Relaxed structures: CoAuCuIn

Biaxial strain was applied to CoAuCuIn in the (110) plane. Positive strain is tensile. The atoms and the rest of the lattice relaxed, so that the only stress is the imposed one.

CoAuCuIn (F-43m), -1.2% biaxial strain in the (110) plane, spin-polarized, relaxed in LDA (Quantum ESPRESSO) (doubtful):
{"group": "Imm2", "cell": {"a": 4.237, "b": 4.337, "c": 5.992}, "sites": [["Au", "2a", 0, 0, 0.4999], ["Co", "2b", 0, 0.5, 0.251], ["Cu", "2b", 0, 0.5, 0.7491], ["In", "2a", 0, 0, 0]]}

CoAuCuIn (F-43m), -2.4% biaxial strain in the (110) plane, spin-polarized, relaxed in LDA (Quantum ESPRESSO) (doubtful):
{"group": "Imm2", "cell": {"a": 4.186, "b": 4.384, "c": 5.919}, "sites": [["Au", "2a", 0, 0, 0.4997], ["Co", "2b", 0, 0.5, 0.252], ["Cu", "2b", 0, 0.5, 0.7483], ["In", "2a", 0, 0, 0]]}

CoAuCuIn (F-43m), -3.6% biaxial strain in the (110) plane, spin-polarized, relaxed in LDA (Quantum ESPRESSO) (doubtful):
{"group": "Imm2", "cell": {"a": 4.134, "b": 4.437, "c": 5.847}, "sites": [["Au", "2a", 0, 0, 0.4996], ["Co", "2b", 0, 0.5, 0.2529], ["Cu", "2b", 0, 0.5, 0.7474], ["In", "2a", 0, 0, 0.0001]]}

CoAuCuIn (F-43m), -3.6% biaxial strain in the (110) plane, other dimensions held, spin-polarized, relaxed in LDA (Quantum ESPRESSO) (doubtful):
{"group": "Imm2", "cell": {"a": 4.134, "b": 4.289, "c": 5.847}, "sites": [["Au", "2a", 0, 0, 0.4998], ["Co", "2b", 0, 0.5, 0.2515], ["Cu", "2b", 0, 0.5, 0.7486], ["In", "2a", 0, 0, 0]]}
